Relaxed structures: C4H4N2O3

Hydrostatic pressure was applied to C4H4N2O3. The atoms and the lattice relaxed at each pressure.

C4H4N2O3 (P-1), relaxed in HSE06+D3 (VASP):
{"group": "P-1", "cell": {"a": 4.577, "b": 7.01, "c": 7.334, "alpha": 88.27, "beta": 81.26, "gamma": 86.41}, "sites": [["C", "2i", 0.1829, 0.2437, 0.4037], ["C", "2i", 0.3163, 0.7785, 0.8676], ["C", "2i", 0.4287, 0.5953, 0.7944], ["C", "2i", 0.4496, 0.9364, 0.7967], ["H", "2i", 0.0033, 0.334, 0.9656], ["H", "2i", 0.2066, 0.9534, 0.3846], ["H", "2i", 0.2267, 0.5321, 0.3845], ["H", "2i", 0.3719, 0.0787, 0.8407], ["N", "2i", 0.307, 0.0765, 0.3367], ["N", "2i", 0.3209, 0.4026, 0.3349], ["O", "2i", 0.0456, 0.7455, 0.4788], ["O", "2i", 0.0829, 0.789, 0.002], ["O", "2i", 0.3122, 0.4434, 0.8413]]}

C4H4N2O3 (P-1), relaxed in rVV10 (our DFT code):
{"group": "P-1", "cell": {"a": 4.632, "b": 7.067, "c": 7.145, "alpha": 88.61, "beta": 82.21, "gamma": 86.36}, "sites": [["C", "2i", 0.1831, 0.2431, 0.4048], ["C", "2i", 0.3137, 0.779, 0.8672], ["C", "2i", 0.4268, 0.5955, 0.7937], ["C", "2i", 0.4454, 0.9381, 0.7968], ["H", "2i", 0.0024, 0.3349, 0.9655], ["H", "2i", 0.2087, 0.9521, 0.3845], ["H", "2i", 0.2256, 0.5324, 0.3867], ["H", "2i", 0.3658, 0.0802, 0.8406], ["N", "2i", 0.3098, 0.0751, 0.3368], ["N", "2i", 0.3214, 0.4024, 0.3367], ["O", "2i", 0.0471, 0.7462, 0.4779], ["O", "2i", 0.0778, 0.7905, 0.0022], ["O", "2i", 0.312, 0.4428, 0.8398]]}

C4H4N2O3 (P-1), relaxed in r2SCAN+D3(BJ) (our DFT code):
{"group": "P-1", "cell": {"a": 4.521, "b": 7.04, "c": 7.228, "alpha": 88.03, "beta": 82.71, "gamma": 86.04}, "sites": [["C", "2i", 0.1816, 0.2434, 0.4042], ["C", "2i", 0.3176, 0.7799, 0.8677], ["C", "2i", 0.428, 0.5969, 0.7948], ["C", "2i", 0.4507, 0.9379, 0.7968], ["H", "2i", 0.0045, 0.6656, 0.0328], ["H", "2i", 0.2047, 0.9538, 0.3851], ["H", "2i", 0.2268, 0.5306, 0.385], ["H", "2i", 0.374, 0.0799, 0.8404], ["N", "2i", 0.3058, 0.076, 0.3367], ["N", "2i", 0.3208, 0.4015, 0.3352], ["O", "2i", 0.0464, 0.7455, 0.4786], ["O", "2i", 0.0841, 0.7903, 0.0023], ["O", "2i", 0.3109, 0.4462, 0.8417]]}

C4H4N2O3 (P-1), relaxed in r2SCAN+D4 (our DFT code):
{"group": "P-1", "cell": {"a": 4.53, "b": 7.045, "c": 7.254, "alpha": 88.16, "beta": 82.46, "gamma": 86.19}, "sites": [["C", "2i", 0.1812, 0.2434, 0.404], ["C", "2i", 0.3177, 0.7797, 0.8676], ["C", "2i", 0.4283, 0.5968, 0.795], ["C", "2i", 0.4509, 0.9376, 0.7967], ["H", "2i", 0.0042, 0.6656, 0.0324], ["H", "2i", 0.2046, 0.9541, 0.3852], ["H", "2i", 0.2267, 0.5305, 0.3848], ["H", "2i", 0.3742, 0.0795, 0.8404], ["N", "2i", 0.3055, 0.0762, 0.3366], ["N", "2i", 0.3205, 0.4015, 0.335], ["O", "2i", 0.0468, 0.7455, 0.4789], ["O", "2i", 0.0839, 0.7901, 0.0019], ["O", "2i", 0.3114, 0.4461, 0.842]]}

C4H4N2O3 (P-1), at 1.5 GPa, relaxed in HSE06+D3 (VASP):
{"group": "P-1", "cell": {"a": 4.46, "b": 6.936, "c": 7.08, "alpha": 88.31, "beta": 83.5, "gamma": 86.07}, "sites": [["C", "2i", 0.1841, 0.2429, 0.4059], ["C", "2i", 0.3162, 0.7799, 0.8697], ["C", "2i", 0.4276, 0.5953, 0.7937], ["C", "2i", 0.4481, 0.9394, 0.7973], ["H", "2i", 0.0036, "1/3", 0.9606], ["H", "2i", 0.2063, 0.9497, 0.3851], ["H", "2i", 0.2251, 0.5345, 0.3869], ["H", "2i", 0.3692, 0.0833, 0.8413], ["N", "2i", 0.3082, 0.0741, 0.3377], ["N", "2i", 0.3216, 0.4031, 0.3372], ["O", "2i", 0.0458, 0.7458, 0.4751], ["O", "2i", 0.0852, 0.7905, 0.0077], ["O", "2i", 0.3094, 0.4419, 0.839]]}

C4H4N2O3 (P-1), at 1.5 GPa, relaxed in rVV10 (our DFT code):
{"group": "P-1", "cell": {"a": 4.488, "b": 6.983, "c": 6.986, "alpha": 88.13, "beta": 85.57, "gamma": 84.64}, "sites": [["C", "2i", 0.1857, 0.4067, 0.2424], ["C", "2i", 0.3149, 0.8698, 0.7801], ["C", "2i", 0.4257, 0.7933, 0.5953], ["C", "2i", 0.4449, 0.7982, 0.941], ["H", "2i", 0.0002, 0.0398, 0.6651], ["H", "2i", 0.2081, 0.384, 0.9487], ["H", "2i", 0.225, 0.3885, 0.5349], ["H", "2i", 0.3652, 0.8422, 0.0849], ["N", "2i", 0.3112, 0.337, 0.0727], ["N", "2i", 0.3229, 0.3384, 0.4032], ["O", "2i", 0.0443, 0.4739, 0.7466], ["O", "2i", 0.0834, 0.0089, 0.7913], ["O", "2i", 0.3088, 0.8377, 0.4412]]}

C4H4N2O3 (P-1), at 1.5 GPa, relaxed in r2SCAN+D3(BJ) (our DFT code):
{"group": "P-1", "cell": {"a": 4.41, "b": 6.961, "c": 6.996, "alpha": 88.12, "beta": 84.91, "gamma": 85.7}, "sites": [["C", "2i", 0.1837, 0.2427, 0.4067], ["C", "2i", 0.3175, 0.781, 0.8698], ["C", "2i", 0.4269, 0.5965, 0.7939], ["C", "2i", 0.4487, 0.9407, 0.7974], ["H", "2i", 0.005, 0.6657, 0.038], ["H", "2i", 0.2051, 0.9503, 0.3856], ["H", "2i", 0.2251, 0.5334, 0.3874], ["H", "2i", 0.3708, 0.0845, 0.841], ["N", "2i", 0.3078, 0.0737, 0.3378], ["N", "2i", 0.3215, 0.4024, 0.3375], ["O", "2i", 0.0451, 0.7459, 0.4742], ["O", "2i", 0.0868, 0.7913, 0.008], ["O", "2i", 0.3082, 0.4441, 0.8389]]}

C4H4N2O3 (P-1), at 1.5 GPa, relaxed in r2SCAN+D4 (our DFT code):
{"group": "P-1", "cell": {"a": 4.421, "b": 6.963, "c": 7.005, "alpha": 88.02, "beta": 84.71, "gamma": 85.66}, "sites": [["C", "2i", 0.1835, 0.2428, 0.4065], ["C", "2i", 0.3175, 0.7809, 0.8696], ["C", "2i", 0.4269, 0.5965, 0.7939], ["C", "2i", 0.4491, 0.9406, 0.7973], ["H", "2i", 0.0049, 0.6658, 0.0378], ["H", "2i", 0.2048, 0.9504, 0.3855], ["H", "2i", 0.2255, 0.5333, 0.3873], ["H", "2i", 0.3714, 0.0843, 0.8411], ["N", "2i", 0.3075, 0.0738, 0.3377], ["N", "2i", 0.3217, 0.4024, 0.3374], ["O", "2i", 0.0452, 0.7458, 0.4745], ["O", "2i", 0.0867, 0.7913, 0.0078], ["O", "2i", 0.3081, 0.4443, 0.8392]]}

C4H4N2O3 (P-1), at 3 GPa, relaxed in HSE06+D3 (VASP):
{"group": "P-1", "cell": {"a": 4.391, "b": 6.871, "c": 6.924, "alpha": 88.06, "beta": 84.93, "gamma": 85.55}, "sites": [["C", "2i", 0.1851, 0.2424, 0.4067], ["C", "2i", 0.316, 0.7808, 0.8713], ["C", "2i", 0.427, 0.595, 0.7936], ["C", "2i", 0.447, 0.9419, 0.7982], ["H", "2i", 0.0034, 0.3335, 0.9575], ["H", "2i", 0.2057, 0.9469, 0.3848], ["H", "2i", 0.2236, 0.5367, 0.3879], ["H", "2i", 0.3672, 0.0872, 0.842], ["N", "2i", 0.309, 0.0721, 0.3376], ["N", "2i", 0.3219, 0.4038, 0.338], ["O", "2i", 0.0451, 0.746, 0.4728], ["O", "2i", 0.0868, 0.7911, 0.0116], ["O", "2i", 0.3078, 0.4405, 0.8379]]}

C4H4N2O3 (P-1), at 3 GPa, relaxed in rVV10 (our DFT code):
{"group": "P-1", "cell": {"a": 4.404, "b": 6.863, "c": 6.93, "alpha": 88.08, "beta": 85.21, "gamma": 86.12}, "sites": [["C", "2i", 0.1871, 0.4079, 0.2418], ["C", "2i", 0.3148, 0.8713, 0.781], ["C", "2i", 0.425, 0.793, 0.5952], ["C", "2i", 0.4437, 0.7988, 0.9431], ["H", "2i", 0.0006, 0.043, 0.6651], ["H", "2i", 0.2079, 0.3838, 0.9462], ["H", "2i", 0.2237, 0.3895, 0.5368], ["H", "2i", 0.363, 0.8426, 0.0883], ["N", "2i", 0.3123, 0.3371, 0.071], ["N", "2i", 0.3233, 0.3394, 0.4037], ["O", "2i", 0.0431, 0.4712, 0.747], ["O", "2i", 0.0854, 0.0127, 0.792], ["O", "2i", 0.3069, 0.8363, 0.4399]]}

C4H4N2O3 (P-1), at 3 GPa, relaxed in r2SCAN+D3(BJ) (our DFT code):
{"group": "P-1", "cell": {"a": 4.342, "b": 6.852, "c": 6.901, "alpha": 87.98, "beta": 85.3, "gamma": 86.27}, "sites": [["C", "2i", 0.1849, 0.4079, 0.2423], ["C", "2i", 0.3173, 0.8712, 0.7817], ["C", "2i", 0.4264, 0.7936, 0.5961], ["C", "2i", 0.4474, 0.7979, 0.9429], ["H", "2i", 0.0049, 0.0413, 0.6657], ["H", "2i", 0.2047, 0.3855, 0.9476], ["H", "2i", 0.2234, 0.3886, 0.5356], ["H", "2i", 0.3684, 0.8412, 0.088], ["N", "2i", 0.3088, 0.3381, 0.072], ["N", "2i", 0.3216, 0.3384, 0.4031], ["O", "2i", 0.0442, 0.4714, 0.7462], ["O", "2i", 0.0884, 0.0118, 0.792], ["O", "2i", 0.3063, 0.8375, 0.4426]]}

C4H4N2O3 (P-1), at 3 GPa, relaxed in r2SCAN+D4 (our DFT code):
{"group": "P-1", "cell": {"a": 4.362, "b": 6.844, "c": 6.902, "alpha": 87.79, "beta": 85.19, "gamma": 86.06}, "sites": [["C", "2i", 0.1849, 0.4079, 0.2423], ["C", "2i", 0.3171, 0.871, 0.7818], ["C", "2i", 0.426, 0.7932, 0.5964], ["C", "2i", 0.4476, 0.7977, 0.9428], ["H", "2i", 0.0049, 0.041, 0.6657], ["H", "2i", 0.2044, 0.3855, 0.9479], ["H", "2i", 0.2243, 0.389, 0.5354], ["H", "2i", 0.3691, 0.8413, 0.0878], ["N", "2i", 0.3084, 0.3381, 0.0721], ["N", "2i", 0.3223, 0.3388, 0.403], ["O", "2i", 0.0442, 0.4716, 0.746], ["O", "2i", 0.0882, 0.0116, 0.7919], ["O", "2i", 0.3059, 0.8373, 0.4431]]}

C4H4N2O3 (P-1), at 6 GPa, relaxed in HSE06+D3 (VASP):
{"group": "P-1", "cell": {"a": 4.301, "b": 6.707, "c": 6.78, "alpha": 87.77, "beta": 84.92, "gamma": 86.83}, "sites": [["C", "2i", 0.1865, 0.4078, 0.2416], ["C", "2i", 0.3151, 0.8733, 0.7825], ["C", "2i", 0.4261, 0.7934, 0.595], ["C", "2i", 0.4449, 0.7991, 0.9455], ["H", "2i", 0.0041, 0.9533, 0.3337], ["H", "2i", 0.2044, 0.3842, 0.9428], ["H", "2i", 0.2215, 0.3894, 0.5398], ["H", "2i", 0.3636, 0.8421, 0.093], ["N", "2i", 0.3098, 0.3374, 0.0694], ["N", "2i", 0.3222, 0.3391, 0.4047], ["O", "2i", 0.0446, 0.4698, 0.7463], ["O", "2i", 0.0879, 0.0168, 0.7922], ["O", "2i", 0.305, 0.8363, 0.4388]]}

C4H4N2O3 (P-1), at 6 GPa, relaxed in rVV10 (our DFT code):
{"group": "P-1", "cell": {"a": 4.298, "b": 6.697, "c": 6.843, "alpha": 87.91, "beta": 84.62, "gamma": 88.04}, "sites": [["C", "2i", 0.1892, 0.4093, 0.241], ["C", "2i", 0.3143, 0.8732, 0.7822], ["C", "2i", 0.4243, 0.7928, 0.595], ["C", "2i", 0.4416, 0.7998, 0.9463], ["H", "2i", 0.0006, 0.0472, 0.6647], ["H", "2i", 0.2071, 0.3828, 0.9425], ["H", "2i", 0.2213, 0.3908, 0.5397], ["H", "2i", 0.3593, 0.8428, 0.0934], ["N", "2i", 0.3135, 0.3367, 0.0685], ["N", "2i", 0.3236, 0.3406, 0.4044], ["O", "2i", 0.0409, 0.4673, 0.7479], ["O", "2i", 0.0878, 0.0179, 0.7927], ["O", "2i", 0.3044, 0.8344, 0.4381]]}

C4H4N2O3 (P-1), at 6 GPa, relaxed in r2SCAN+D3(BJ) (our DFT code):
{"group": "P-1", "cell": {"a": 4.257, "b": 6.65, "c": 6.813, "alpha": 87.74, "beta": 84.66, "gamma": 87.99}, "sites": [["C", "2i", 0.1864, 0.4096, 0.2415], ["C", "2i", 0.3162, 0.8731, 0.783], ["C", "2i", 0.4254, 0.7928, 0.5959], ["C", "2i", 0.4449, 0.7987, 0.9461], ["H", "2i", 0.0036, 0.0458, 0.6654], ["H", "2i", 0.2037, 0.3848, 0.9438], ["H", "2i", 0.2211, 0.3907, 0.5387], ["H", "2i", 0.3639, 0.8414, 0.0932], ["N", "2i", 0.3096, 0.3378, 0.0695], ["N", "2i", 0.3221, 0.3404, 0.4039], ["O", "2i", 0.0433, 0.4675, 0.7469], ["O", "2i", 0.0894, 0.0172, 0.7927], ["O", "2i", 0.3038, 0.8351, 0.4408]]}

C4H4N2O3 (P-1), at 6 GPa, relaxed in r2SCAN+D4 (our DFT code):
{"group": "P-1", "cell": {"a": 4.262, "b": 6.655, "c": 6.815, "alpha": 87.72, "beta": 84.69, "gamma": 87.9}, "sites": [["C", "2i", 0.1864, 0.4095, 0.2415], ["C", "2i", 0.3163, 0.873, 0.783], ["C", "2i", 0.4254, 0.7929, 0.596], ["C", "2i", 0.4452, 0.7986, 0.946], ["H", "2i", 0.0037, 0.0457, 0.6655], ["H", "2i", 0.2035, 0.3848, 0.9439], ["H", "2i", 0.2213, 0.3906, 0.5386], ["H", "2i", 0.3643, 0.8414, 0.093], ["N", "2i", 0.3093, 0.3378, 0.0696], ["N", "2i", 0.3222, 0.3403, 0.4039], ["O", "2i", 0.0434, 0.4676, 0.7467], ["O", "2i", 0.0896, 0.017, 0.7927], ["O", "2i", 0.3037, 0.8353, 0.4409]]}
